Relaxed structures: InTaS2Se2

In InTaS2Se2, every In atom was replaced by Al, Ga or Lu. Each began in the structure of InTaS2Se2, and the atoms and the lattice relaxed within its symmetry.

InTaS2Se2 (Pm), relaxed in r2SCAN+D3(BJ) (VASP):
{"group": "Pm", "cell": {"a": 5.979, "b": 3.627, "c": 6.703, "beta": 92.49}, "sites": [["In", "1b", 0.9671, 0.5, 0.5256], ["S", "1a", 0.2344, 0, 0.6859], ["S", "1b", 0.2514, 0.5, 0.138], ["Se", "1a", 0.7653, 0, 0.2992], ["Se", "1b", 0.7416, 0.5, 0.8593], ["Ta", "1a", 0.0402, 0, 0.9921]]}

AlTaS2Se2 (Pm), relaxed in PBE+D3(BJ) (VASP):
{"group": "Pm", "cell": {"a": 5.855, "b": 3.438, "c": 6.148, "beta": 90.96}, "sites": [["Al", "1b", 0.0078, 0.5, 0.5024], ["S", "1a", 0.2378, 0, 0.6627], ["S", "1b", 0.252, 0.5, 0.1722], ["Se", "1a", 0.7518, 0, 0.3332], ["Se", "1b", 0.7311, 0.5, 0.8356], ["Ta", "1a", 0.0195, 0, 0.9939]]}

GaTaS2Se2 (Pm), relaxed in r2SCAN+D3(BJ) (VASP):
{"group": "Pm", "cell": {"a": 5.983, "b": 3.521, "c": 6.485, "beta": 94.38}, "sites": [["Ga", "1b", 0.9518, 0.5, 0.5379], ["S", "1a", 0.2169, 0, 0.6712], ["S", "1b", 0.2654, 0.5, 0.1439], ["Se", "1a", 0.7803, 0, 0.3102], ["Se", "1b", 0.7391, 0.5, 0.8451], ["Ta", "1a", 0.0465, 0, 0.9917]]}

LuTaS2Se2 (Pm), held on the lattice of InTaS2Se2, relaxed in r2SCAN+D3(BJ) (VASP):
{"group": "Pm", "cell": {"a": 5.974, "b": 3.632, "c": 6.704, "beta": 92.54}, "sites": [["Lu", "1b", 0.0173, 0.5, 0.5019], ["S", "1a", 0.2429, 0, 0.7109], ["S", "1b", 0.2364, 0.5, 0.1546], ["Se", "1a", 0.7488, 0, 0.2976], ["Se", "1b", 0.7439, 0.5, 0.8363], ["Ta", "1a", 0.0109, 0, 0.9987]]}

LuTaS2Se2 (Pm), held on the lattice of InTaS2Se2, relaxed in PBE+D3(BJ) (VASP):
{"group": "Pm", "cell": {"a": 5.824, "b": 3.611, "c": 6.678, "beta": 92.21}, "sites": [["Lu", "1b", 0.0198, 0.5, 0.5015], ["S", "1a", 0.2525, 0, 0.7102], ["S", "1b", 0.2452, 0.5, 0.1544], ["Se", "1a", 0.7382, 0, 0.2996], ["Se", "1b", 0.7337, 0.5, 0.836], ["Ta", "1a", 0.0106, 0, 0.9983]]}
